Crystal record: Mg2TeS5 (C2/c)

This crystal was built from Mg2TeO5 (C2/c) by replacing O by S.

How was it computed?
Structure relaxed by r2SCAN in the program VASP. Relaxed separately: PBEsol (VASP).

Computing times, on virtual CPUs of a shared Intel Xeon server
Method | k-points | One run
r2SCAN (VASP) | 6×6×4 | 3.2 min on 8 CPUs
PBEsol (VASP) | 6×6×4 | 3.4 min on 4 CPUs
MS2 (VASP) | 6×6×4 | 12 min on 4 CPUs
mTASK (VASP) | 6×6×4 | 5.9 min on 4 CPUs
HSE06 (VASP) | 6×6×4 | 40 min on 16 CPUs
One run is the wall time to compute the 16-atom cell from scratch, at fixed geometry with those k-points, plus any analysis of its bands, orbitals and charges, which differs between methods. HSE06 (VASP) takes its exact exchange from every second k-point along each axis.

An atom moved by 0.8 Å as the cell relaxed, so its bonds may not be those that it was built with. A machine-learned potential finds that this structure, once disturbed, distorts and gains at least 17 meV per atom. The formation energy's elemental references include the S8 molecule. The density of states is a broadened average over interpolated bands, and can be 20% or more from the value at the Fermi level itself.

Where are the atoms?
The crystal is monoclinic (C2/c). Its primitive cell in POSCAR format:
Mg2TeS5
1.0
6.0254 -3.3432 0.4979
6.0254 3.3432 0.4979
-2.568 0 8.4912
S Mg Te
10 4 2
Direct
0.1967 0.8033 0.25
0.8033 0.1967 0.75
0.7691 0.421 0.4277
0.2309 0.579 0.5723
0.579 0.2309 0.0723
0.421 0.7691 0.9277
0.0133 0.4297 0.0957
0.9867 0.5703 0.9043
0.5703 0.9867 0.4043
0.4297 0.0133 0.5957
0.6134 0.6009 0.1755
0.3866 0.3991 0.8245
0.3991 0.3866 0.3245
0.6009 0.6134 0.6755
0 0 0
0 0 0.5

What does the calculation predict?
Formation energy (eV/atom): r2SCAN gives −0.673, PBEsol gives −0.605
Volume per atom (Å³): r2SCAN gives 21.92, PBEsol gives 21.37
Density of states within 0.4 eV of E_F (states/eV per atom): r2SCAN gives 0.15, PBEsol gives 0.16

It has no band gap in r2SCAN, and the states at the Fermi level are mainly S p and Te p.